Relaxed structures: Ga4Al2As3Sb3

Biaxial strain was applied to Ga4Al2As3Sb3 in the (0001) plane. Positive strain is tensile. Indices refer to the conventional cell of the ordered crystal (P3m1). The atoms and the rest of the lattice relaxed, so that the only stress is the imposed one.

Ga4Al2As3Sb3 (P3m1), relaxed in r2SCAN (VASP):
{"group": "P3m1", "cell": {"a": 4.184, "c": 20.529}, "sites": [["Al", "1a", 0, 0, 0.9993], ["Al", "1c", "2/3", "1/3", 0.8208], ["As", "1a", 0, 0, 0.6275], ["As", "1b", "1/3", "2/3", 0.2955], ["As", "1b", "1/3", "2/3", 0.7848], ["Ga", "1a", 0, 0, 0.508], ["Ga", "1b", "1/3", "2/3", 0.1761], ["Ga", "1b", "1/3", "2/3", 0.6643], ["Ga", "1c", "2/3", "1/3", 0.3322], ["Sb", "1a", 0, 0, 0.129], ["Sb", "1c", "2/3", "1/3", 0.4615], ["Sb", "1c", "2/3", "1/3", 0.951]]}

Ga4Al2As3Sb3 (P3m1), relaxed in PBEsol (VASP):
{"group": "P3m1", "cell": {"a": 4.176, "c": 20.492}, "sites": [["Al", "1a", 0, 0, 0.9995], ["Al", "1c", "2/3", "1/3", 0.8207], ["As", "1a", 0, 0, 0.6275], ["As", "1b", "1/3", "2/3", 0.2958], ["As", "1b", "1/3", "2/3", 0.7846], ["Ga", "1a", 0, 0, 0.508], ["Ga", "1b", "1/3", "2/3", 0.1764], ["Ga", "1b", "1/3", "2/3", 0.664], ["Ga", "1c", "2/3", "1/3", 0.3321], ["Sb", "1a", 0, 0, 0.1292], ["Sb", "1c", "2/3", "1/3", 0.4613], ["Sb", "1c", "2/3", "1/3", 0.9508]]}

Ga4Al2As3Sb3 (P3m1), -3% biaxial strain in the (0001) plane, relaxed in r2SCAN (VASP):
{"group": "P3m1", "cell": {"a": 4.058, "c": 20.813}, "sites": [["Al", "1a", 0, 0, 0.0005], ["Al", "1c", "2/3", "1/3", 0.8213], ["As", "1a", 0, 0, 0.6268], ["As", "1b", "1/3", "2/3", 0.2948], ["As", "1b", "1/3", "2/3", 0.7835], ["Ga", "1a", 0, 0, 0.5095], ["Ga", "1b", "1/3", "2/3", 0.1774], ["Ga", "1b", "1/3", "2/3", 0.6651], ["Ga", "1c", "2/3", "1/3", 0.3333], ["Sb", "1a", 0, 0, 0.128], ["Sb", "1c", "2/3", "1/3", 0.4605], ["Sb", "1c", "2/3", "1/3", 0.9493]]}

Ga4Al2As3Sb3 (P3m1), -3% biaxial strain in the (0001) plane, relaxed in PBEsol (VASP):
{"group": "P3m1", "cell": {"a": 4.051, "c": 20.817}, "sites": [["Al", "1a", 0, 0, 0.0009], ["Al", "1c", "2/3", "1/3", 0.8213], ["As", "1a", 0, 0, 0.6266], ["As", "1b", "1/3", "2/3", 0.2952], ["As", "1b", "1/3", "2/3", 0.7831], ["Ga", "1a", 0, 0, 0.5095], ["Ga", "1b", "1/3", "2/3", 0.1781], ["Ga", "1b", "1/3", "2/3", 0.6647], ["Ga", "1c", "2/3", "1/3", 0.3333], ["Sb", "1a", 0, 0, 0.1282], ["Sb", "1c", "2/3", "1/3", 0.4601], ["Sb", "1c", "2/3", "1/3", 0.9491]]}

Ga4Al2As3Sb3 (P3m1), -1.5% biaxial strain in the (0001) plane, relaxed in r2SCAN (VASP):
{"group": "P3m1", "cell": {"a": 4.121, "c": 20.664}, "sites": [["Al", "1a", 0, 0, 0.9999], ["Al", "1c", "2/3", "1/3", 0.8212], ["As", "1a", 0, 0, 0.6272], ["As", "1b", "1/3", "2/3", 0.295], ["As", "1b", "1/3", "2/3", 0.7843], ["Ga", "1a", 0, 0, 0.5087], ["Ga", "1b", "1/3", "2/3", 0.1766], ["Ga", "1b", "1/3", "2/3", 0.6648], ["Ga", "1c", "2/3", "1/3", 0.3327], ["Sb", "1a", 0, 0, 0.1285], ["Sb", "1c", "2/3", "1/3", 0.461], ["Sb", "1c", "2/3", "1/3", 0.9502]]}

Ga4Al2As3Sb3 (P3m1), -1.5% biaxial strain in the (0001) plane, relaxed in PBEsol (VASP):
{"group": "P3m1", "cell": {"a": 4.113, "c": 20.65}, "sites": [["Al", "1a", 0, 0, 0.0002], ["Al", "1c", "2/3", "1/3", 0.8209], ["As", "1a", 0, 0, 0.6271], ["As", "1b", "1/3", "2/3", 0.2955], ["As", "1b", "1/3", "2/3", 0.7839], ["Ga", "1a", 0, 0, 0.5087], ["Ga", "1b", "1/3", "2/3", 0.1773], ["Ga", "1b", "1/3", "2/3", 0.6643], ["Ga", "1c", "2/3", "1/3", 0.3327], ["Sb", "1a", 0, 0, 0.1288], ["Sb", "1c", "2/3", "1/3", 0.4607], ["Sb", "1c", "2/3", "1/3", 0.95]]}

Ga4Al2As3Sb3 (P3m1), +1.5% biaxial strain in the (0001) plane, relaxed in r2SCAN (VASP):
{"group": "P3m1", "cell": {"a": 4.247, "c": 20.397}, "sites": [["Al", "1a", 0, 0, 0.9987], ["Al", "1c", "2/3", "1/3", 0.8206], ["As", "1a", 0, 0, 0.6278], ["As", "1b", "1/3", "2/3", 0.2958], ["As", "1b", "1/3", "2/3", 0.7854], ["Ga", "1a", 0, 0, 0.5075], ["Ga", "1b", "1/3", "2/3", 0.1755], ["Ga", "1b", "1/3", "2/3", 0.664], ["Ga", "1c", "2/3", "1/3", 0.3317], ["Sb", "1a", 0, 0, 0.1294], ["Sb", "1c", "2/3", "1/3", 0.462], ["Sb", "1c", "2/3", "1/3", 0.9517]]}

Ga4Al2As3Sb3 (P3m1), +1.5% biaxial strain in the (0001) plane, relaxed in PBEsol (VASP):
{"group": "P3m1", "cell": {"a": 4.239, "c": 20.339}, "sites": [["Al", "1a", 0, 0, 0.9987], ["Al", "1c", "2/3", "1/3", 0.8202], ["As", "1a", 0, 0, 0.6281], ["As", "1b", "1/3", "2/3", 0.2961], ["As", "1b", "1/3", "2/3", 0.7852], ["Ga", "1a", 0, 0, 0.5076], ["Ga", "1b", "1/3", "2/3", 0.1757], ["Ga", "1b", "1/3", "2/3", 0.6636], ["Ga", "1c", "2/3", "1/3", 0.3316], ["Sb", "1a", 0, 0, 0.1296], ["Sb", "1c", "2/3", "1/3", 0.4619], ["Sb", "1c", "2/3", "1/3", 0.9515]]}

Ga4Al2As3Sb3 (P3m1), +3% biaxial strain in the (0001) plane, relaxed in r2SCAN (VASP):
{"group": "P3m1", "cell": {"a": 4.31, "c": 20.248}, "sites": [["Al", "1a", 0, 0, 0.9981], ["Al", "1c", "2/3", "1/3", 0.8205], ["As", "1a", 0, 0, 0.6282], ["As", "1b", "1/3", "2/3", 0.296], ["As", "1b", "1/3", "2/3", 0.786], ["Ga", "1a", 0, 0, 0.5067], ["Ga", "1b", "1/3", "2/3", 0.1746], ["Ga", "1b", "1/3", "2/3", 0.6637], ["Ga", "1c", "2/3", "1/3", 0.3312], ["Sb", "1a", 0, 0, 0.1299], ["Sb", "1c", "2/3", "1/3", 0.4625], ["Sb", "1c", "2/3", "1/3", 0.9526]]}

Ga4Al2As3Sb3 (P3m1), +3% biaxial strain in the (0001) plane, relaxed in PBEsol (VASP):
{"group": "P3m1", "cell": {"a": 4.301, "c": 20.166}, "sites": [["Al", "1a", 0, 0, 0.998], ["Al", "1c", "2/3", "1/3", 0.8198], ["As", "1a", 0, 0, 0.6286], ["As", "1b", "1/3", "2/3", 0.2966], ["As", "1b", "1/3", "2/3", 0.786], ["Ga", "1a", 0, 0, 0.5069], ["Ga", "1b", "1/3", "2/3", 0.1749], ["Ga", "1b", "1/3", "2/3", 0.6631], ["Ga", "1c", "2/3", "1/3", 0.3311], ["Sb", "1a", 0, 0, 0.1301], ["Sb", "1c", "2/3", "1/3", 0.4626], ["Sb", "1c", "2/3", "1/3", 0.9523]]}

Ga4Al2As3Sb3 (P3m1), +3% biaxial strain in the (0001) plane, other dimensions held, relaxed in r2SCAN (VASP):
{"group": "P3m1", "cell": {"a": 4.31, "c": 20.529}, "sites": [["Al", "1a", 0, 0, 0.9984], ["Al", "1c", "2/3", "1/3", 0.8208], ["As", "1a", 0, 0, 0.6277], ["As", "1b", "1/3", "2/3", 0.2955], ["As", "1b", "1/3", "2/3", 0.7855], ["Ga", "1a", 0, 0, 0.5072], ["Ga", "1b", "1/3", "2/3", 0.1752], ["Ga", "1b", "1/3", "2/3", 0.664], ["Ga", "1c", "2/3", "1/3", 0.3317], ["Sb", "1a", 0, 0, 0.1295], ["Sb", "1c", "2/3", "1/3", 0.4622], ["Sb", "1c", "2/3", "1/3", 0.9522]]}

Ga4Al2As3Sb3 (P3m1), +3% biaxial strain in the (0001) plane, other dimensions held, relaxed in PBEsol (VASP):
{"group": "P3m1", "cell": {"a": 4.301, "c": 20.492}, "sites": [["Al", "1a", 0, 0, 0.9984], ["Al", "1c", "2/3", "1/3", 0.8203], ["As", "1a", 0, 0, 0.6282], ["As", "1b", "1/3", "2/3", 0.2959], ["As", "1b", "1/3", "2/3", 0.7854], ["Ga", "1a", 0, 0, 0.5076], ["Ga", "1b", "1/3", "2/3", 0.1754], ["Ga", "1b", "1/3", "2/3", 0.6636], ["Ga", "1c", "2/3", "1/3", 0.3315], ["Sb", "1a", 0, 0, 0.1296], ["Sb", "1c", "2/3", "1/3", 0.4621], ["Sb", "1c", "2/3", "1/3", 0.952]]}
